Relaxed structures: TaAg8

Hydrostatic pressure was applied to TaAg8. The atoms and the lattice relaxed at each pressure.

TaAg8 (I4/mmm), unstable to distortion according to a learned potential, relaxed in r2SCAN (VASP):
{"group": "I4/mmm", "cell": {"a": 10.459, "c": 2.882}, "sites": [["Ag", "8h", 0.1674, 0.1674, 0.5], ["Ag", "8i", 0, 0.3335, 0], ["Ta", "2a", 0, 0, 0]]}

TaAg8 (I4/mmm), at 2 GPa, relaxed in r2SCAN (VASP):
{"group": "I4/mmm", "cell": {"a": 10.381, "c": 2.876}, "sites": [["Ag", "8h", 0.1675, 0.1675, 0.5], ["Ag", "8i", 0, 0.3334, 0], ["Ta", "2a", 0, 0, 0]]}

TaAg8 (I4/mmm), at 2 GPa, relaxed in PBEsol (VASP):
{"group": "I4/mmm", "cell": {"a": 10.22, "c": 2.866}, "sites": [["Ag", "8h", 0.1678, 0.1678, 0.5], ["Ag", "8i", 0, 0.3332, 0], ["Ta", "2a", 0, 0, 0]]}

TaAg8 (I4/mmm), at 4 GPa, relaxed in r2SCAN (VASP):
{"group": "I4/mmm", "cell": {"a": 10.31, "c": 2.87}, "sites": [["Ag", "8h", 0.1677, 0.1677, 0.5], ["Ag", "8i", 0, 0.3334, 0], ["Ta", "2a", 0, 0, 0]]}

TaAg8 (I4/mmm), at 4 GPa, relaxed in PBEsol (VASP):
{"group": "I4/mmm", "cell": {"a": 10.158, "c": 2.86}, "sites": [["Ag", "8h", 0.1679, 0.1679, 0.5], ["Ag", "8i", 0, 0.3331, 0], ["Ta", "2a", 0, 0, 0]]}

TaAg8 (I4/mmm), at 6 GPa, relaxed in r2SCAN (VASP):
{"group": "I4/mmm", "cell": {"a": 10.245, "c": 2.865}, "sites": [["Ag", "8h", 0.1678, 0.1678, 0.5], ["Ag", "8i", 0, 0.3334, 0], ["Ta", "2a", 0, 0, 0]]}

TaAg8 (I4/mmm), at 6 GPa, relaxed in PBEsol (VASP):
{"group": "I4/mmm", "cell": {"a": 10.101, "c": 2.855}, "sites": [["Ag", "8h", 0.168, 0.168, 0.5], ["Ag", "8i", 0, 0.3331, 0], ["Ta", "2a", 0, 0, 0]]}

TaAg8 (I4/mmm), at 8 GPa, relaxed in r2SCAN (VASP):
{"group": "I4/mmm", "cell": {"a": 10.185, "c": 2.861}, "sites": [["Ag", "8h", 0.1679, 0.1679, 0.5], ["Ag", "8i", 0, 0.3334, 0], ["Ta", "2a", 0, 0, 0]]}

TaAg8 (I4/mmm), at 8 GPa, relaxed in PBEsol (VASP):
{"group": "I4/mmm", "cell": {"a": 10.048, "c": 2.85}, "sites": [["Ag", "8h", 0.1681, 0.1681, 0.5], ["Ag", "8i", 0, 0.3331, 0], ["Ta", "2a", 0, 0, 0]]}
